Relaxed structures: BeTeO4

In BeTeO4, one Be atom in 5 was replaced by B, In or Au. All runs used one cell of 30 atoms, in which the atoms and the lattice relaxed.

B substituting for Be in BeTeO4 (I-4), 1 in 5, spin-polarized, relaxed in r2SCAN (VASP):
{"group": "I-4", "cell": {"a": 10.898, "c": 7.278}, "sites": [["B", "2d", 0, 0.5, 0.75], ["Be", "8g", 0.1004, 0.202, 0.2461], ["O", "8g", 0.0176, 0.8153, 0.113], ["O", "8g", 0.02, 0.3873, 0.8586], ["O", "8g", 0.075, 0.3261, 0.3647], ["O", "8g", 0.0763, 0.8826, 0.6369], ["O", "8g", 0.2221, 0.7678, 0.8566], ["Te", "2b", 0, 0, 0.5], ["Te", "8g", 0.1023, 0.6945, 0.9948]]}

B substituting for Be in BeTeO4 (I-4), 1 in 5, spin-polarized, relaxed in PBEsol (VASP):
{"group": "I-4", "cell": {"a": 10.987, "c": 7.218}, "sites": [["B", "2d", 0, 0.5, 0.75], ["Be", "8g", 0.1007, 0.2019, 0.2462], ["O", "8g", 0.0175, 0.8162, 0.1138], ["O", "8g", 0.0216, 0.3879, 0.8583], ["O", "8g", 0.0747, 0.3261, 0.3632], ["O", "8g", 0.0765, 0.8817, 0.6377], ["O", "8g", 0.2225, 0.768, 0.8556], ["Te", "2b", 0, 0, 0.5], ["Te", "8g", 0.102, 0.6945, 0.9946]]}

In substituting for Be in BeTeO4 (I-4), 1 in 5, relaxed in r2SCAN (VASP):
{"group": "I-4", "cell": {"a": 11.373, "c": 7.441}, "sites": [["Be", "8g", 0.0927, 0.6955, 0.514], ["In", "2a", 0, 0, 0], ["O", "8g", 0.0096, 0.842, 0.1336], ["O", "8g", 0.0396, 0.3215, 0.4299], ["O", "8g", 0.074, 0.3851, 0.8785], ["O", "8g", 0.093, 0.8153, 0.6363], ["O", "8g", 0.1989, 0.716, 0.3701], ["Te", "2d", 0, 0.5, 0.75], ["Te", "8g", 0.1103, 0.2218, 0.2696]]}

In substituting for Be in BeTeO4 (I-4), 1 in 5, relaxed in PBEsol (VASP):
{"group": "I-4", "cell": {"a": 11.449, "c": 7.367}, "sites": [["Be", "8g", 0.0923, 0.196, 0.2637], ["In", "2d", 0, 0.5, 0.75], ["O", "8g", 0.0103, 0.3421, 0.8818], ["O", "8g", 0.0392, 0.8221, 0.1804], ["O", "8g", 0.0742, 0.8845, 0.6303], ["O", "8g", 0.091, 0.3154, 0.3866], ["O", "8g", 0.1996, 0.218, 0.1216], ["Te", "2b", 0, 0, 0.5], ["Te", "8g", 0.1109, 0.7212, 0.0193]]}

Au substituting for Be in BeTeO4 (I-4), 1 in 5, spin-polarized, relaxed in r2SCAN (VASP):
{"group": "I-4", "cell": {"a": 11.898, "c": 6.759}, "sites": [["Au", "2c", 0, 0.5, 0.25], ["Be", "8g", 0.0836, 0.791, 0.7621], ["O", "8g", 0.0279, 0.3255, 0.2813], ["O", "8g", 0.0418, 0.2033, 0.6701], ["O", "8g", 0.0835, 0.0996, 0.142], ["O", "8g", 0.093, 0.6846, 0.913], ["O", "8g", 0.1865, 0.7713, 0.6047], ["Te", "2a", 0, 0, 0], ["Te", "8g", 0.1199, 0.2814, 0.4844]]}

Au substituting for Be in BeTeO4 (I-4), 1 in 5, spin-polarized, relaxed in PBEsol (VASP):
{"group": "I-4", "cell": {"a": 11.92, "c": 6.725}, "sites": [["Au", "2a", 0, 0, 0], ["Be", "8g", 0.0844, 0.7094, 0.5112], ["O", "8g", 0.0298, 0.1705, 0.0225], ["O", "8g", 0.0403, 0.2989, 0.417], ["O", "8g", 0.0837, 0.3985, 0.893], ["O", "8g", 0.0905, 0.8168, 0.661], ["O", "8g", 0.1886, 0.7311, 0.3573], ["Te", "2d", 0, 0.5, 0.75], ["Te", "8g", 0.1197, 0.2176, 0.2326]]}
